Relaxed structures: K4AgAuP2

One point defect at a time was put into K4AgAuP2: K vacancy; Ag vacancy; P-on-Ag antisite. The perfect cell has 32 atoms. Its lattice was held, and the atoms relaxed.

K4AgAuP2 (C2/m), relaxed in r2SCAN:
{"group": "C2/m", "cell": {"a": 7.601, "b": 9.79, "c": 5.999, "beta": 90.54}, "sites": [["Ag", "2a", 0, 0, 0], ["Au", "2c", 0, 0, 0.5], ["K", "8j", 0.1426, 0.329, 0.7467], ["P", "4i", 0.2487, 0.5, 0.2519]]}

A neutral K vacancy in K4AgAuP2 (C2/m), 32-atom cell, spin-polarized, relaxed in r2SCAN:
31
Lattice="-7.5479 0 -5.9932 7.6537 0 -6.0034 -0.0529 -9.7902 5.9983" pbc="T T T"
K 1.063 -3.203 -7.514
K -2.663 -1.716 -7.509
Ag 3.783 -4.938 -6.019
Ag -7.461 0.001 -5.96
K 6.473 -3.131 -4.745
K 2.917 -1.679 -4.733
K -1.082 -6.503 -4.557
K 2.788 -8.076 -4.467
P 1.875 -4.847 -4.497
P -1.795 -9.727 -4.447
K -1.13 -3.106 -4.201
K -4.64 -1.704 -4.151
Au 0.058 -9.759 -2.98
Au -3.832 -4.967 -2.997
Au 3.78 -4.855 -3.023
P -5.645 -9.77 -1.521
P 1.922 -9.737 -1.508
K 4.957 -8.682 -1.507
K -2.692 -8.158 -1.514
K -6.562 -6.58 -1.524
K 1.078 -6.535 -1.531
P -1.959 -4.973 -1.518
P 5.644 -4.976 -1.532
K 1.112 -3.142 -1.514
Ag 0.028 -9.756 -0.014
Ag 3.76 -4.877 -0.002
P -1.855 -9.719 1.474
K 2.731 -8.076 1.505
P 1.832 -4.861 1.507
K -1.145 -6.516 1.577
Au 0.051 -9.763 2.957

A neutral K vacancy in K4AgAuP2 (C2/m), 32-atom cell, spin-polarized, relaxed in PBEsol:
31
Lattice="-7.4779 0 -5.9365 7.5727 0 -5.934 -0.0474 -9.7392 5.9353" pbc="T T T"
K 1.035 -3.184 -7.431
K -2.642 -1.711 -7.431
Ag 3.742 -4.915 -5.953
K 6.405 -3.102 -4.701
K 2.891 -1.677 -4.703
K -1.076 -6.48 -4.509
P -1.793 -9.676 -4.413
K 2.754 -8.028 -4.418
P 1.848 -4.823 -4.45
K -1.123 -3.08 -4.152
K -4.598 -1.698 -4.104
Au 0.049 -9.708 -2.95
Au -3.796 -4.938 -2.966
Au 3.743 -4.831 -2.988
P -5.581 -9.718 -1.505
P 1.907 -9.69 -1.488
K 4.898 -8.633 -1.487
K -2.665 -8.108 -1.5
K -6.496 -6.556 -1.509
K 1.064 -6.51 -1.509
P -1.929 -4.95 -1.499
P 5.595 -4.949 -1.506
K 1.12 -3.116 -1.493
Ag -7.441 -9.737 0.029
Ag 0.024 -9.707 -0.013
Ag 3.725 -4.85 0.004
P -1.846 -9.668 1.462
K 2.704 -8.027 1.485
P 1.809 -4.833 1.491
K -1.133 -6.49 1.556
Au 0.054 -9.715 2.93

A neutral Ag vacancy in K4AgAuP2 (C2/m), 32-atom cell, spin-polarized, relaxed in r2SCAN:
{"group": "C2/m", "cell": {"a": 11.997, "b": 19.58, "c": 9.638, "beta": 127.94}, "sites": [["Ag", "2b", 0, 0.5, 0], ["Ag", "4f", 0.25, 0.25, 0.5], ["Au", "4h", 0, 0.248, 0.5], ["Au", "4i", 0.2424, 0.5, 0.9893], ["K", "8j", 0.0498, 0.0836, 0.3481], ["K", "8j", 0.0561, 0.4133, 0.3595], ["K", "8j", 0.1983, 0.335, 0.1431], ["K", "8j", 0.2009, 0.1635, 0.1445], ["P", "4i", 0.2373, 0.5, 0.7413], ["P", "4i", 0.2468, 0, 0.7514], ["P", "8j", 0.0015, 0.2482, 0.7515]]}

A neutral Ag vacancy in K4AgAuP2 (C2/m), 32-atom cell, spin-polarized, relaxed in PBEsol:
{"group": "C2/m", "cell": {"a": 11.871, "b": 19.478, "c": 9.548, "beta": 127.99}, "sites": [["Ag", "2b", 0, 0.5, 0], ["Ag", "4f", 0.25, 0.25, 0.5], ["Au", "4h", 0, 0.2475, 0.5], ["Au", "4i", 0.2387, 0.5, 0.9869], ["K", "8j", 0.049, 0.0839, 0.347], ["K", "8j", 0.0577, 0.4128, 0.3609], ["K", "8j", 0.1976, 0.3354, 0.1429], ["K", "8j", 0.2016, 0.163, 0.1453], ["P", "4i", 0.2334, 0.5, 0.7383], ["P", "4i", 0.2463, 0, 0.7499], ["P", "8j", 0.0017, 0.2478, 0.7525]]}

A neutral P-on-Ag antisite in K4AgAuP2 (C2/m), 32-atom cell, relaxed in r2SCAN:
32
Lattice="-7.5479 0 -5.9932 7.6537 0 -6.0034 -0.0529 -9.7902 5.9983" pbc="T T T"
P -1.826 -4.876 -7.505
K 1.152 -3.16 -7.54
K -2.628 -1.688 -7.473
Ag -3.748 -4.869 -5.996
Ag 3.851 -4.893 -6.002
Ag 0.065 0 -5.983
P -1.521 -9.633 -4.619
P -1.926 -0.009 -4.552
K -1 -6.452 -4.466
P 1.935 -4.821 -4.487
K 6.558 -3.271 -4.508
K -1.046 -3.177 -4.464
K -4.979 -1.648 -4.533
K 2.765 -1.638 -4.506
K 2.676 -8.101 -4.435
Au -3.778 -4.974 -3.003
Au 3.828 -4.819 -2.998
Au 0.052 -9.637 -2.849
K -2.769 -1.793 -1.66
K 5.098 -8.235 -1.469
K -2.742 -8.12 -1.474
K 1.12 -6.573 -1.502
K -6.53 -6.442 -1.527
P -1.888 -4.992 -1.514
K 1.05 -3.259 -1.513
P 2.006 -9.774 -1.43
P -6.056 -9.635 -1.277
P -0.161 -0.824 -0.104
K 2.741 -8.056 1.442
K -1.112 -6.594 1.516
P 1.878 -4.905 1.508
Au -0.014 -9.63 2.878

A neutral P-on-Ag antisite in K4AgAuP2 (C2/m), 32-atom cell, relaxed in PBEsol:
32
Lattice="-7.4779 0 -5.9365 7.5727 0 -5.934 -0.0474 -9.7392 5.9353" pbc="T T T"
P -1.806 -4.853 -7.425
K 1.129 -3.147 -7.448
K -2.606 -1.687 -7.376
Ag 3.807 -4.868 -5.933
Ag -3.716 -4.844 -5.935
P -1.495 -9.571 -4.608
K 6.493 -3.22 -4.466
K -4.955 -1.642 -4.507
K 2.732 -1.639 -4.454
P -1.914 -0.004 -4.475
K 2.65 -8.053 -4.389
K -1.004 -6.418 -4.418
P 1.903 -4.806 -4.44
K -1.04 -3.146 -4.414
Au -3.746 -4.935 -2.972
Au 3.79 -4.802 -2.964
Au 0.043 -9.613 -2.828
K -2.763 -1.782 -1.643
K 5.015 -8.175 -1.452
K 1.101 -6.552 -1.479
K -6.467 -6.441 -1.511
P -1.863 -4.953 -1.495
K 1.049 -3.248 -1.505
P 1.972 -9.728 -1.405
K -2.707 -8.064 -1.446
P -5.904 -9.6 -1.288
P -0.159 -0.798 -0.181
Ag 0.003 -9.729 0.035
K 2.71 -8.007 1.434
K -1.097 -6.559 1.503
P 1.851 -4.872 1.492
Au -0.011 -9.613 2.886
